Relaxed structures: ZrIn2Al

In ZrIn2Al, every Zr atom was replaced by Sc or Hf. Each began in the structure of ZrIn2Al, and the atoms and the lattice relaxed within its symmetry.

ZrIn2Al (I-4m2), relaxed in PBEsol (our DFT code):
{"group": "I-4m2", "cell": {"a": 4.138, "c": 9.501}, "sites": [["Al", "2d", 0, 0.5, 0.75], ["In", "2b", 0, 0, 0.5], ["In", "2c", 0, 0.5, 0.25], ["Zr", "2a", 0, 0, 0]]}

ZrIn2Al (I-4m2), relaxed in LDA (VASP):
{"group": "I-4m2", "cell": {"a": 4.101, "c": 9.441}, "sites": [["Al", "2d", 0, 0.5, 0.75], ["In", "2b", 0, 0, 0.5], ["In", "2c", 0, 0.5, 0.25], ["Zr", "2a", 0, 0, 0]]}

ZrIn2Al (I-4m2), relaxed in r2SCAN-L (VASP):
{"group": "I-4m2", "cell": {"a": 4.177, "c": 9.579}, "sites": [["Al", "2d", 0, 0.5, 0.75], ["In", "2b", 0, 0, 0.5], ["In", "2c", 0, 0.5, 0.25], ["Zr", "2a", 0, 0, 0]]}

ZrIn2Al (I-4m2), relaxed in LAK (VASP):
{"group": "I-4m2", "cell": {"a": 4.235, "c": 9.685}, "sites": [["Al", "2d", 0, 0.5, 0.75], ["In", "2b", 0, 0, 0.5], ["In", "2c", 0, 0.5, 0.25], ["Zr", "2a", 0, 0, 0]]}

ZrIn2Al (I-4m2), relaxed in HSE06 (our DFT code):
{"group": "I-4m2", "cell": {"a": 4.16, "c": 9.598}, "sites": [["Al", "2d", 0, 0.5, 0.75], ["In", "2b", 0, 0, 0.5], ["In", "2c", 0, 0.5, 0.25], ["Zr", "2a", 0, 0, 0]]}

ZrIn2Al (I-4m2), relaxed in AM05 (SIESTA):
{"group": "I-4m2", "cell": {"a": 4.148, "c": 9.484}, "sites": [["Al", "2d", 0, 0.5, 0.75], ["In", "2b", 0, 0, 0.5], ["In", "2c", 0, 0.5, 0.25], ["Zr", "2a", 0, 0, 0]]}

ScIn2Al (I-4m2), relaxed in PBEsol (our DFT code):
{"group": "I-4m2", "cell": {"a": 4.196, "c": 9.408}, "sites": [["Al", "2d", 0, 0.5, 0.75], ["In", "2b", 0, 0, 0.5], ["In", "2c", 0, 0.5, 0.25], ["Sc", "2a", 0, 0, 0]]}

ScIn2Al (I-4m2), relaxed in LDA (VASP):
{"group": "I-4m2", "cell": {"a": 4.15, "c": 9.324}, "sites": [["Al", "2d", 0, 0.5, 0.75], ["In", "2b", 0, 0, 0.5], ["In", "2c", 0, 0.5, 0.25], ["Sc", "2a", 0, 0, 0]]}

ScIn2Al (I-4m2), relaxed in r2SCAN-L (VASP):
{"group": "I-4m2", "cell": {"a": 4.234, "c": 9.477}, "sites": [["Al", "2d", 0, 0.5, 0.75], ["In", "2b", 0, 0, 0.5], ["In", "2c", 0, 0.5, 0.25], ["Sc", "2a", 0, 0, 0]]}

ScIn2Al (I-4m2), relaxed in LAK (VASP):
{"group": "I-4m2", "cell": {"a": 4.289, "c": 9.613}, "sites": [["Al", "2d", 0, 0.5, 0.75], ["In", "2b", 0, 0, 0.5], ["In", "2c", 0, 0.5, 0.25], ["Sc", "2a", 0, 0, 0]]}

ScIn2Al (I-4m2), relaxed in HSE06 (our DFT code):
{"group": "I-4m2", "cell": {"a": 4.25, "c": 9.442}, "sites": [["Al", "2d", 0, 0.5, 0.75], ["In", "2b", 0, 0, 0.5], ["In", "2c", 0, 0.5, 0.25], ["Sc", "2a", 0, 0, 0]]}

ScIn2Al (I-4m2), relaxed in AM05 (SIESTA):
{"group": "I-4m2", "cell": {"a": 4.206, "c": 9.396}, "sites": [["Al", "2d", 0, 0.5, 0.75], ["In", "2b", 0, 0, 0.5], ["In", "2c", 0, 0.5, 0.25], ["Sc", "2a", 0, 0, 0]]}

HfIn2Al (I-4m2), relaxed in PBEsol (our DFT code):
{"group": "I-4m2", "cell": {"a": 4.129, "c": 9.407}, "sites": [["Al", "2d", 0, 0.5, 0.75], ["Hf", "2a", 0, 0, 0], ["In", "2b", 0, 0, 0.5], ["In", "2c", 0, 0.5, 0.25]]}

HfIn2Al (I-4m2), relaxed in LDA (VASP):
{"group": "I-4m2", "cell": {"a": 4.086, "c": 9.346}, "sites": [["Al", "2d", 0, 0.5, 0.75], ["Hf", "2a", 0, 0, 0], ["In", "2b", 0, 0, 0.5], ["In", "2c", 0, 0.5, 0.25]]}

HfIn2Al (I-4m2), relaxed in r2SCAN-L (VASP):
{"group": "I-4m2", "cell": {"a": 4.163, "c": 9.467}, "sites": [["Al", "2d", 0, 0.5, 0.75], ["Hf", "2a", 0, 0, 0], ["In", "2b", 0, 0, 0.5], ["In", "2c", 0, 0.5, 0.25]]}

HfIn2Al (I-4m2), relaxed in LAK (VASP):
{"group": "I-4m2", "cell": {"a": 4.218, "c": 9.578}, "sites": [["Al", "2d", 0, 0.5, 0.75], ["Hf", "2a", 0, 0, 0], ["In", "2b", 0, 0, 0.5], ["In", "2c", 0, 0.5, 0.25]]}

HfIn2Al (I-4m2), relaxed in HSE06 (our DFT code):
{"group": "I-4m2", "cell": {"a": 4.154, "c": 9.521}, "sites": [["Al", "2d", 0, 0.5, 0.75], ["Hf", "2a", 0, 0, 0], ["In", "2b", 0, 0, 0.5], ["In", "2c", 0, 0.5, 0.25]]}

HfIn2Al (I-4m2), relaxed in AM05 (SIESTA):
{"group": "I-4m2", "cell": {"a": 4.137, "c": 9.384}, "sites": [["Al", "2d", 0, 0.5, 0.75], ["Hf", "2a", 0, 0, 0], ["In", "2b", 0, 0, 0.5], ["In", "2c", 0, 0.5, 0.25]]}
